Relaxed structures: Mg3S2Se

The S and Se atoms of Mg3S2Se were arranged in different patterns on the sites that they share. All patterns used one cell of 12 atoms with 6 of these sites, and the atoms and the lattice relaxed.

Mg3S2Se (Cc), relaxed in HSE06 (VASP):
{"group": "Cc", "cell": {"a": 7.043, "b": 12.207, "c": 7.038, "beta": 109.4}, "sites": [["Mg", "4a", 0.4815, 0.0896, 0.4873], ["Mg", "4a", 0.4842, 0.2565, 0.9994], ["Mg", "4a", 0.4996, 0.4172, 0.5004], ["S", "4a", 0.1131, 0.0828, 0.3706], ["S", "4a", 0.1139, 0.2476, 0.8703], ["Se", "4a", 0.1137, 0.4149, 0.3718]]}

Mg3S2Se (Cc), relaxed in PBEsol (VASP):
{"group": "Cc", "cell": {"a": 7.032, "b": 12.19, "c": 7.027, "beta": 109.38}, "sites": [["Mg", "4a", 0.4813, 0.0898, 0.4871], ["Mg", "4a", 0.484, 0.2567, 0.9995], ["Mg", "4a", 0.4999, 0.4172, 0.5005], ["S", "4a", 0.113, 0.0828, 0.3706], ["S", "4a", 0.114, 0.2474, 0.8701], ["Se", "4a", 0.1138, 0.4149, 0.372]]}

Mg3S2Se (Cc), relaxed in TM (VASP):
{"group": "Cc", "cell": {"a": 7.013, "b": 12.155, "c": 7.008, "beta": 109.39}, "sites": [["Mg", "4a", 0.4814, 0.0897, 0.487], ["Mg", "4a", 0.484, 0.2567, 0.9995], ["Mg", "4a", 0.4998, 0.4172, 0.5006], ["S", "4a", 0.113, 0.0828, 0.3706], ["S", "4a", 0.1139, 0.2474, 0.8701], ["Se", "4a", 0.1138, 0.4148, 0.372]]}

Mg3S2Se (Cc), relaxed in LDA (SIESTA):
{"group": "Cc", "cell": {"a": 7.024, "b": 12.173, "c": 7.021, "beta": 109.42}, "sites": [["Mg", "4a", 0.4814, 0.0896, 0.4871], ["Mg", "4a", 0.4841, 0.2569, 0.9995], ["Mg", "4a", 0.4997, 0.4171, 0.5006], ["S", "4a", 0.1129, 0.0826, 0.3705], ["S", "4a", 0.114, 0.2475, 0.8701], ["Se", "4a", 0.1137, 0.4147, 0.372]]}

Mg3S2Se (Imm2), relaxed in HSE06 (VASP):
{"group": "Imm2", "cell": {"a": 4.067, "b": 12.209, "c": 5.747}, "sites": [["Mg", "2a", 0, 0, 0.9845], ["Mg", "4d", 0, 0.3277, 0.0091], ["S", "4d", 0, 0.1681, 0.7503], ["Se", "2b", 0, 0.5, 0.7529]]}

Mg3S2Se (Imm2), relaxed in PBEsol (VASP):
{"group": "Imm2", "cell": {"a": 4.062, "b": 12.191, "c": 5.738}, "sites": [["Mg", "2a", 0, 0, 0.9841], ["Mg", "4d", 0, 0.3275, 0.0094], ["S", "4d", 0, 0.1681, 0.7501], ["Se", "2b", 0, 0.5, 0.7532]]}

Mg3S2Se (started in Imm2), relaxed in r2SCAN (VASP):
{"group": "Cm", "cell": {"a": 7.034, "b": 12.198, "c": 4.064, "beta": 125.29}, "sites": [["Mg", "2a", 0.0985, 0, 0.0164], ["Mg", "4b", 0.0741, 0.3277, 0.9915], ["S", "4b", 0.3329, 0.1681, 0.2504], ["Se", "2a", 0.3303, 0.5, 0.2481]]}

Mg3S2Se (Imm2), relaxed in TM (VASP):
{"group": "Imm2", "cell": {"a": 4.051, "b": 12.159, "c": 5.721}, "sites": [["Mg", "2b", 0, 0.5, 0.0159], ["Mg", "4d", 0, 0.1724, 0.9907], ["S", "4d", 0, 0.3319, 0.2499], ["Se", "2a", 0, 0, 0.2468]]}

Mg3S2Se (Imm2), relaxed in LDA (SIESTA):
{"group": "Imm2", "cell": {"a": 4.06, "b": 12.177, "c": 5.727}, "sites": [["Mg", "2b", 0, 0.5, 0.0155], ["Mg", "4d", 0, 0.1725, 0.9907], ["S", "4d", 0, 0.332, 0.2501], ["Se", "2a", 0, 0, 0.2466]]}

Mg3S2Se (Cm), relaxed in HSE06 (VASP):
{"group": "Cm", "cell": {"a": 7.042, "b": 12.204, "c": 7.046, "beta": 109.43}, "sites": [["Mg", "2a", 0.242, 0, 0.5073], ["Mg", "2a", 0.249, 0.5, 0.002], ["Mg", "4b", 0.2461, 0.1672, 0.989], ["Mg", "4b", 0.2565, 0.3393, 0.5082], ["S", "2a", 0.3742, 0.5, 0.374], ["S", "2a", 0.3751, 0, 0.8763], ["S", "4b", 0.3746, 0.3352, 0.8767], ["Se", "4b", 0.3736, 0.1673, 0.3745]]}

Mg3S2Se (Cm), relaxed in PBEsol (VASP):
{"group": "Cm", "cell": {"a": 7.031, "b": 12.185, "c": 7.035, "beta": 109.42}, "sites": [["Mg", "2a", 0.2499, 0.5, 0.9979], ["Mg", "2a", 0.257, 0, 0.4925], ["Mg", "4b", 0.2423, 0.3395, 0.4915], ["Mg", "4b", 0.2529, 0.1672, 0.0115], ["S", "2a", 0.1235, 0, 0.1235], ["S", "2a", 0.1247, 0.5, 0.6263], ["S", "4b", 0.1243, 0.3353, 0.123], ["Se", "4b", 0.1254, 0.1674, 0.6258]]}

Mg3S2Se (Cm), relaxed in r2SCAN (VASP):
{"group": "Cm", "cell": {"a": 7.036, "b": 12.192, "c": 7.039, "beta": 109.43}, "sites": [["Mg", "2a", 0.2419, 0, 0.5071], ["Mg", "2a", 0.2489, 0.5, 0.002], ["Mg", "4b", 0.2461, 0.1672, 0.9892], ["Mg", "4b", 0.2564, 0.3393, 0.5081], ["S", "2a", 0.3742, 0.5, 0.374], ["S", "2a", 0.375, 0, 0.8762], ["S", "4b", 0.3746, 0.3352, 0.8767], ["Se", "4b", 0.3737, 0.1673, 0.3745]]}

Mg3S2Se (Cm), relaxed in TM (VASP):
{"group": "Cm", "cell": {"a": 7.012, "b": 12.151, "c": 7.015, "beta": 109.42}, "sites": [["Mg", "2a", 0.2419, 0, 0.5074], ["Mg", "2a", 0.2489, 0.5, 0.0022], ["Mg", "4b", 0.246, 0.1672, 0.9886], ["Mg", "4b", 0.2565, 0.3395, 0.5084], ["S", "2a", 0.3742, 0.5, 0.3737], ["S", "2a", 0.3753, 0, 0.8765], ["S", "4b", 0.3746, 0.3353, 0.877], ["Se", "4b", 0.3735, 0.1673, 0.3743]]}

Mg3S2Se (Cm), relaxed in LDA (SIESTA):
{"group": "Cm", "cell": {"a": 7.025, "b": 12.172, "c": 7.025, "beta": 109.43}, "sites": [["Mg", "2a", 0.2419, 0, 0.5073], ["Mg", "2a", 0.2489, 0.5, 0.0019], ["Mg", "4b", 0.246, 0.1672, 0.9887], ["Mg", "4b", 0.2565, 0.3396, 0.5083], ["S", "2a", 0.3742, 0.5, 0.3736], ["S", "2a", 0.3754, 0, 0.8765], ["S", "4b", 0.3747, 0.3353, 0.8771], ["Se", "4b", 0.3735, 0.1674, 0.3744]]}
